Orthorhombic NbRu4Al3 from first principles

NbRu4Al3 was derived from MoRu4Al3 (P4/mmm) by replacing Mo by Nb, then rearranging the Al and Nb atoms into a pattern of space group Cmmm.

How was it computed?
Structure relaxed by r2SCAN in our DFT code. Relaxed separately: the hybrid HSE06 (our DFT code), PBEsol (our DFT code) and the machine-learned potential PET-MAD-S 1.6.

Computing times, on virtual CPUs of a shared AMD EPYC server
Method | k-points | One run
r2SCAN (our DFT code) | 7×7×12 | 75 s on 1 CPU
r2SCAN (VASP) | 7×7×12 | not given
PBEsol (our DFT code) | 7×7×12 | 48 s on 1 CPU
rMS-RPBEl (VASP) | 7×7×12 | not given
TPSS (VASP) | 7×7×12 | not given
HISS (our DFT code) | 6×6×10 | 74 s on 6 CPUs
HSE06 (our DFT code) | 6×6×10 | 73 s on 6 CPUs
PET-MAD-S 1.6 | n/a | under 1 s on 1 CPU
PBEsol+DMFT (w2dynamics) | 12×6×6 | not given
One run is the wall time to compute the 8-atom cell from scratch, at fixed geometry with those k-points, plus any analysis of its bands, orbitals and charges, which differs between methods. DMFT's k-points and times are for primitive cells, which can have fewer atoms, and one run covers its bands and all the iterations of its loop.

HSE06 tends to make a metal's bands too wide and its moments too large, so a GGA is often nearer to measurement. The density of states is a broadened average over interpolated bands, and can be 20% or more from the value at the Fermi level itself.

Where are the atoms?
data_NbRu4Al3
_symmetry_space_group_name_H-M 'Cmmm'
_symmetry_Int_Tables_number 65
_cell_length_a 6.03
_cell_length_b 12.06
_cell_length_c 3.06
_cell_angle_alpha 90
_cell_angle_beta 90
_cell_angle_gamma 90
loop_
_atom_site_label
_atom_site_fract_x
_atom_site_fract_y
_atom_site_fract_z
Al1 0 0.2532 0
Al2 0 0 0
Nb1 0 0.5 0
Ru1 0.2447 0.1273 0.5

What is known of its stability?
At 0 K, PBEsol finds no imaginary vibration at the zone centre.

What does the calculation predict?
Property | r2SCAN | HSE06 | PBEsol | PET-MAD-S 1.6
Formation energy (eV/atom) | −0.740 | −0.891 | −0.645 | −0.704
Volume per atom (Å³) | 13.91 | 13.74 | 13.76 | 13.95
Bulk modulus (GPa) | n/a | n/a | 232 | 201
Density of states at E_F (states/eV per atom) | 0.41 | 0.24 | 0.47 | n/a
Shear modulus (GPa) | n/a | n/a | 117 | 109
Debye temperature from elasticity (K) | n/a | n/a | 507 | 491
Highest phonon at Γ (cm⁻¹) | n/a | 387 | 365 | 367

It has no band gap in r2SCAN, and the states at the Fermi level are mainly Ru d. It has none in HISS or HSE06 either. Dynamical mean-field theory (PBEsol+DMFT in w2dynamics; U = 3 eV and J = 0.48 eV on Nb d; U = 4.7 eV and J = 0.62 eV on Ru d) describes the paramagnet at 600 K. Such results depend on U and J. The paramagnet is a Fermi liquid. It has a mass enhancement of 1.1 and no large unscreened d moment.